Relaxed structures: Ti6Nb3NiPd2

Shear strain was applied to Ti6Nb3NiPd2 between [100] and [001]. The strain is the decrease of the right angle between them, in hundredths of a radian. Indices refer to the conventional cell of the ordered crystal (Cmmm). On the tetragonal axes of the simpler crystal in which Ni and Pd aren't told apart, [001] is of the type <001> and [100] is of the type <110>. Only the atoms relaxed in the strained cells.

Ti6Nb3NiPd2 (Cmmm), relaxed in PBEsol (our DFT code):
{"group": "Cmmm", "cell": {"a": 4.452, "b": 13.349, "c": 6.307}, "sites": [["Nb", "2b", 0, 0.5, 0], ["Nb", "4i", 0, 0.1675, 0], ["Ni", "2c", 0, 0.5, 0.5], ["Pd", "4j", 0, 0.1676, 0.5], ["Ti", "4k", 0, 0, 0.2582], ["Ti", "8n", 0, 0.3367, 0.2538]]}

Ti6Nb3NiPd2 (Cmmm), relaxed in BEEF-vdW (VASP):
{"group": "Cmmm", "cell": {"a": 4.514, "b": 13.537, "c": 6.42}, "sites": [["Nb", "2b", 0, 0.5, 0], ["Nb", "4i", 0, 0.1677, 0], ["Ni", "2c", 0, 0.5, 0.5], ["Pd", "4j", 0, 0.1672, 0.5], ["Ti", "4k", 0, 0, 0.2564], ["Ti", "8n", 0, 0.3367, 0.2524]]}

Ti6Nb3NiPd2 (Cmmm), +1.12% shear strain between [100] and [001], relaxed in r2SCAN (our DFT code):
{"group": "C2/m", "cell": {"a": 4.479, "b": 13.433, "c": 6.402, "beta": 90.64}, "sites": [["Nb", "2b", 0, 0.5, 0], ["Nb", "4g", 0, 0.1678, 0], ["Ni", "2d", 0, 0.5, 0.5], ["Pd", "4h", 0, 0.1672, 0.5], ["Ti", "4i", 0.0014, 0, 0.2591], ["Ti", "8j", 0.0005, 0.3368, 0.2549]]}

Ti6Nb3NiPd2 (Cmmm), +1.12% shear strain between [100] and [001], relaxed in PBEsol (our DFT code):
{"group": "C2/m", "cell": {"a": 4.452, "b": 13.349, "c": 6.307, "beta": 90.64}, "sites": [["Nb", "2b", 0, 0.5, 0], ["Nb", "4g", 0, 0.1675, 0], ["Ni", "2d", 0, 0.5, 0.5], ["Pd", "4h", 0, 0.1676, 0.5], ["Ti", "4i", 0.001, 0, 0.2582], ["Ti", "8j", 0.0001, 0.3367, 0.2538]]}

Ti6Nb3NiPd2 (Cmmm), +1.12% shear strain between [100] and [001], relaxed in BEEF-vdW (VASP):
{"group": "C2/m", "cell": {"a": 4.514, "b": 13.537, "c": 6.42, "beta": 90.64}, "sites": [["Nb", "2b", 0, 0.5, 0], ["Nb", "4g", 0, 0.1677, 0], ["Ni", "2d", 0, 0.5, 0.5], ["Pd", "4h", 0, 0.1672, 0.5], ["Ti", "4i", 0.0013, 0, 0.2564], ["Ti", "8j", 0.0003, 0.3367, 0.2524]]}

Ti6Nb3NiPd2 (Cmmm), +1.12% shear strain between [100] and [001], relaxed in r2SCAN+rVV10 (our DFT code):
{"group": "C2/m", "cell": {"a": 4.464, "b": 13.387, "c": 6.383, "beta": 90.64}, "sites": [["Nb", "2b", 0, 0.5, 0], ["Nb", "4g", 0, 0.1677, 0], ["Ni", "2d", 0, 0.5, 0.5], ["Pd", "4h", 0, 0.1673, 0.5], ["Ti", "4i", 0.0013, 0, 0.2594], ["Ti", "8j", 0.0004, 0.3367, 0.2553]]}

Ti6Nb3NiPd2 (Cmmm), +1.12% shear strain between [100] and [001], relaxed in HSE06 (our DFT code):
{"group": "C2/m", "cell": {"a": 4.462, "b": 13.38, "c": 6.444, "beta": 90.64}, "sites": [["Nb", "2b", 0, 0.5, 0], ["Nb", "4g", 0, 0.1685, 0], ["Ni", "2d", 0, 0.5, 0.5], ["Pd", "4h", 0, 0.1676, 0.5], ["Ti", "4i", 0.0021, 0, 0.2575], ["Ti", "8j", 0.0011, 0.337, 0.2539]]}

Ti6Nb3NiPd2 (Cmmm), +2.25% shear strain between [100] and [001], relaxed in r2SCAN (our DFT code):
{"group": "C2/m", "cell": {"a": 4.48, "b": 13.433, "c": 6.402, "beta": 91.29}, "sites": [["Nb", "2b", 0, 0.5, 0], ["Nb", "4g", 0, 0.1678, 0], ["Ni", "2d", 0, 0.5, 0.5], ["Pd", "4h", 0, 0.1672, 0.5], ["Ti", "4i", 0.0028, 0, 0.2591], ["Ti", "8j", 0.001, 0.3368, 0.2549]]}

Ti6Nb3NiPd2 (Cmmm), +2.25% shear strain between [100] and [001], relaxed in PBEsol (our DFT code):
{"group": "C2/m", "cell": {"a": 4.452, "b": 13.349, "c": 6.307, "beta": 91.29}, "sites": [["Nb", "2b", 0, 0.5, 0], ["Nb", "4g", 0, 0.1675, 0], ["Ni", "2d", 0, 0.5, 0.5], ["Pd", "4h", 0, 0.1676, 0.5], ["Ti", "4i", 0.0021, 0, 0.2582], ["Ti", "8j", 0.0002, 0.3367, 0.2538]]}

Ti6Nb3NiPd2 (Cmmm), +2.25% shear strain between [100] and [001], relaxed in BEEF-vdW (VASP):
{"group": "C2/m", "cell": {"a": 4.514, "b": 13.537, "c": 6.421, "beta": 91.29}, "sites": [["Nb", "2b", 0, 0.5, 0], ["Nb", "4g", 0, 0.1677, 0], ["Ni", "2d", 0, 0.5, 0.5], ["Pd", "4h", 0, 0.1672, 0.5], ["Ti", "4i", 0.0026, 0, 0.2564], ["Ti", "8j", 0.0007, 0.3367, 0.2524]]}

Ti6Nb3NiPd2 (Cmmm), +2.25% shear strain between [100] and [001], relaxed in r2SCAN+rVV10 (our DFT code):
{"group": "C2/m", "cell": {"a": 4.464, "b": 13.387, "c": 6.383, "beta": 91.29}, "sites": [["Nb", "2b", 0, 0.5, 0], ["Nb", "4g", 0, 0.1677, 0], ["Ni", "2d", 0, 0.5, 0.5], ["Pd", "4h", 0, 0.1673, 0.5], ["Ti", "4i", 0.0026, 0, 0.2595], ["Ti", "8j", 0.0008, 0.3367, 0.2553]]}

Ti6Nb3NiPd2 (Cmmm), +2.25% shear strain between [100] and [001], relaxed in HSE06 (our DFT code):
{"group": "C2/m", "cell": {"a": 4.462, "b": 13.38, "c": 6.444, "beta": 91.29}, "sites": [["Nb", "2b", 0, 0.5, 0], ["Nb", "4g", 0, 0.1685, 0], ["Ni", "2d", 0, 0.5, 0.5], ["Pd", "4h", 0, 0.1676, 0.5], ["Ti", "4i", 0.0042, 0, 0.2575], ["Ti", "8j", 0.0022, 0.337, 0.2538]]}

Ti6Nb3NiPd2 (Cmmm), +3.38% shear strain between [100] and [001], relaxed in r2SCAN (our DFT code):
{"group": "C2/m", "cell": {"a": 4.48, "b": 13.433, "c": 6.403, "beta": 91.94}, "sites": [["Nb", "2b", 0, 0.5, 0], ["Nb", "4g", 0, 0.1678, 0], ["Ni", "2d", 0, 0.5, 0.5], ["Pd", "4h", 0, 0.1672, 0.5], ["Ti", "4i", 0.0042, 0, 0.2591], ["Ti", "8j", 0.0014, 0.3368, 0.2549]]}

Ti6Nb3NiPd2 (Cmmm), +3.38% shear strain between [100] and [001], relaxed in PBEsol (our DFT code):
{"group": "C2/m", "cell": {"a": 4.452, "b": 13.349, "c": 6.308, "beta": 91.94}, "sites": [["Nb", "2b", 0, 0.5, 0], ["Nb", "4g", 0, 0.1675, 0], ["Ni", "2d", 0, 0.5, 0.5], ["Pd", "4h", 0, 0.1676, 0.5], ["Ti", "4i", 0.003, 0, 0.2582], ["Ti", "8j", 0.0003, 0.3367, 0.2537]]}

Ti6Nb3NiPd2 (Cmmm), +3.38% shear strain between [100] and [001], relaxed in BEEF-vdW (VASP):
{"group": "C2/m", "cell": {"a": 4.514, "b": 13.537, "c": 6.421, "beta": 91.94}, "sites": [["Nb", "2b", 0, 0.5, 0], ["Nb", "4g", 0, 0.1677, 0], ["Ni", "2d", 0, 0.5, 0.5], ["Pd", "4h", 0, 0.1672, 0.5], ["Ti", "4i", 0.0039, 0, 0.2564], ["Ti", "8j", 0.001, 0.3367, 0.2523]]}

Ti6Nb3NiPd2 (Cmmm), +3.38% shear strain between [100] and [001], relaxed in r2SCAN+rVV10 (our DFT code):
{"group": "C2/m", "cell": {"a": 4.464, "b": 13.387, "c": 6.384, "beta": 91.94}, "sites": [["Nb", "2b", 0, 0.5, 0], ["Nb", "4g", 0, 0.1677, 0], ["Ni", "2d", 0, 0.5, 0.5], ["Pd", "4h", 0, 0.1673, 0.5], ["Ti", "4i", 0.0039, 0, 0.2595], ["Ti", "8j", 0.0011, 0.3367, 0.2553]]}

Ti6Nb3NiPd2 (Cmmm), +3.38% shear strain between [100] and [001], relaxed in HSE06 (our DFT code):
{"group": "C2/m", "cell": {"a": 4.463, "b": 13.38, "c": 6.445, "beta": 91.94}, "sites": [["Nb", "2b", 0, 0.5, 0], ["Nb", "4g", 0, 0.1685, 0], ["Ni", "2d", 0, 0.5, 0.5], ["Pd", "4h", 0, 0.1676, 0.5], ["Ti", "4i", 0.0062, 0, 0.2576], ["Ti", "8j", 0.0033, 0.337, 0.2538]]}
